Relaxed structures: In3GaO6

In In3GaO6, one Ga atom in 4 was replaced by Mg, Ge or Pb. All runs used one cell of 40 atoms, in which the atoms and the lattice relaxed.

Mg substituting for Ga in In3GaO6 (R3), 1 in 4, spin-polarized, relaxed in PBE (VASP):
{"group": "R3", "cell": {"a": 10.926, "c": 14.498}, "sites": [["Ga", "9b", 0.0005, 0.5001, 0.1475], ["In", "3a", 0, 0, 0.3584], ["In", "3a", 0, 0, 0.6416], ["In", "3a", 0, 0, 0.8571], ["In", "9b", 0.0004, 0.4992, 0.3614], ["In", "9b", 0.0012, 0.4999, 0.6428], ["In", "9b", 0.0019, 0.5016, 0.8568], ["Mg", "3a", 0, 0, 0.1461], ["O", "9b", 0.0171, 0.6709, 0.086], ["O", "9b", 0.0223, 0.1802, 0.0816], ["O", "9b", 0.0245, 0.3354, 0.5782], ["O", "9b", 0.0245, 0.8359, 0.5801], ["O", "9b", 0.1491, 0.1437, 0.2481], ["O", "9b", 0.154, 0.4837, 0.0853], ["O", "9b", 0.1612, 0.0149, 0.7511], ["O", "9b", 0.1644, 0.6895, 0.5798]]}

Ge substituting for Ga in In3GaO6 (R3), 1 in 4, relaxed in PBE (VASP):
{"group": "R3", "cell": {"a": 10.937, "c": 14.474}, "sites": [["Ga", "9b", 0.167, 0.8323, 0.4804], ["Ge", "3a", 0, 0, 0.1513], ["In", "3a", 0, 0, 0.3663], ["In", "3a", 0, 0, 0.6426], ["In", "3a", 0, 0, 0.8575], ["In", "9b", 0.1661, 0.8324, 0.6943], ["In", "9b", 0.1669, 0.8317, 0.9738], ["In", "9b", 0.1673, 0.3358, 0.1907], ["O", "9b", 0.0158, 0.1626, 0.0881], ["O", "9b", 0.0215, 0.6731, 0.0833], ["O", "9b", 0.0257, 0.3377, 0.5801], ["O", "9b", 0.026, 0.8375, 0.5785], ["O", "9b", 0.1395, 0.1387, 0.2441], ["O", "9b", 0.1507, 0.478, 0.0836], ["O", "9b", 0.1615, 0.0134, 0.7513], ["O", "9b", 0.1624, 0.6877, 0.5792]]}

Pb substituting for Ga in In3GaO6 (R3), 1 in 4, spin-polarized, relaxed in PBE (VASP):
{"group": "R3", "cell": {"a": 11.036, "c": 14.613}, "sites": [["Ga", "9b", 0.1673, 0.3349, 0.4794], ["In", "3a", 0, 0, 0.3645], ["In", "3a", 0, 0, 0.6436], ["In", "3a", 0, 0, 0.8574], ["In", "9b", 0.0071, 0.5051, 0.358], ["In", "9b", 0.1661, 0.3349, 0.9737], ["In", "9b", 0.1707, 0.3427, 0.1904], ["O", "9b", 0.0053, 0.8524, 0.2529], ["O", "9b", 0.017, 0.6721, 0.0873], ["O", "9b", 0.0206, 0.1952, 0.081], ["O", "9b", 0.0256, 0.3362, 0.5775], ["O", "9b", 0.0269, 0.8402, 0.5796], ["O", "9b", 0.1538, 0.4846, 0.0853], ["O", "9b", 0.1603, 0.016, 0.7513], ["O", "9b", 0.1645, 0.6882, 0.5818], ["Pb", "3a", 0, 0, 0.1402]]}
